Na2PbHgCl6 (R3)

Na2PbHgCl6 was derived from K2PbHgCl6 (R3) by replacing K by Na.

r2SCAN: meta-GGA DFT (our DFT code), gave the structure
HSE06: hybrid DFT (VASP), relaxed for itself
PBEsol: plane-wave DFT (our DFT code), relaxed for itself

Computing times, on virtual CPUs of a shared AMD EPYC server
Method | k-points | One run
r2SCAN (our DFT code) | 4×4×4 | 72 s on 1 CPU
PBEsol (our DFT code) | 4×4×4 | 41 s on 1 CPU
LAK (VASP) | 4×4×4 | not given
DD-r2SCANH (VASP) | 2×2×2 | not given
HSE06 (VASP) | 2×2×2 | not given
One run is the wall time to compute the 10-atom cell from scratch, at fixed geometry with those k-points, plus any analysis of its bands, orbitals and charges, which differs between methods. One run of DD-r2SCANH (VASP) leaves out the run for its permittivity. Semilocal runs correct the energies, forces and stresses of HSE06 (VASP) for a coarse k-mesh, and a single run's time leaves them out.

Spin-orbit coupling is left out of the properties listed below, though the crystal holds Hg and Pb. The HSE06 k-mesh is coarse, which can put its gap about 0.05 eV off.

Property | r2SCAN | HSE06 | PBEsol
Band gap (eV) | 2.70 | 3.34 | 2.22
Formation energy (eV/atom) | −1.466 | −1.316 | −1.279
Volume per atom (Å³) | 26.96 | 27.41 | 26.60
Mean static permittivity | 12.4 | n/a | 12.4
Bulk modulus (GPa) | n/a | n/a | 27
Harmonic-mean electron mass (m_e) | 0.995 | 0.844 | 0.869

In r2SCAN the gap is indirect; the valence edge is mainly Cl p; the conduction edge is mainly Hg s and Cl p. VdW-DF2 in the program VASP disagrees on the harmonic-mean electron mass, giving 1.523 m_e. The hybrid DD-r2SCANH in the program VASP disagrees on the band gap, giving 4.57 eV.

At 0 K, r2SCAN finds no imaginary vibration at the zone centre.

The crystal is trigonal (R3). Its primitive cell in POSCAR format:
Na2PbHgCl6
1.0
3.5115 2.0273 6.3111
-3.5115 2.0273 6.3111
0 -4.0547 6.3111
Cl Na Hg Pb
6 2 1 1
Direct
0.5605 0.8964 0.1922
0.8964 0.1922 0.5605
0.1922 0.5605 0.8964
0.3692 0.0874 0.6783
0.0874 0.6783 0.3692
0.6783 0.3692 0.0874
0.979 0.979 0.979
0.4817 0.4817 0.4817
0.2814 0.2814 0.2814
0.7789 0.7789 0.7789